CaTaSbO6 (F-43m)

CaTaSbO6 was derived from CaTaNbO6 (F-43m; itself made from CaTa2O6 by substitution) by replacing Nb by Sb.

We optimised the atoms and lattice with plane-wave PBEsol in ABINIT, keeping the symmetry. We then ran rSCAN (VASP) and PBE (GPAW) on the result. For comparison we relaxed it with the machine-learned potential MACE-MPA-0+D3(BJ).

Computing times, on virtual CPUs of a shared server
Method | k-points | One run
PBEsol (ABINIT) | 6×6×6 | 3.1 min on 6 CPUs
PBE (GPAW) | 6×6×6 | not given
rSCAN (VASP) | 6×6×6 | not given
MACE-MPA-0+D3(BJ) | n/a | under 1 s on 1 CPU
One run is the wall time to compute the 9-atom cell from scratch, at fixed geometry with those k-points, plus any analysis of its bands, orbitals and charges, which differs between methods.

A machine-learned potential finds that this structure, once disturbed, distorts and gains at least 50 meV per atom.

data_CaTaSbO6
_symmetry_space_group_name_H-M 'F-43m'
_symmetry_Int_Tables_number 216
_cell_length_a 7.821
_cell_length_b 7.821
_cell_length_c 7.821
_cell_angle_alpha 90
_cell_angle_beta 90
_cell_angle_gamma 90
loop_
_atom_site_label
_atom_site_fract_x
_atom_site_fract_y
_atom_site_fract_z
O1 0.0005 0.25 0.25
Ca1 0 0 0.5
Sb1 0.25 0.25 0.75
Ta1 0.25 0.25 0.25

Property | Method and value
Band gap (eV) | rSCAN gives 3.71, PBE gives 3.23
Volume per atom (Å³) | PBEsol gives 13.29, MACE-MPA-0+D3(BJ) gives 13.56

Local-orbital PBE in the program SIESTA disagrees on the band gap, giving 2.26 eV.

At 0 K, MACE-MPA-0+D3(BJ) finds it unstable, with imaginary vibration at the zone centre (down to 180i cm⁻¹).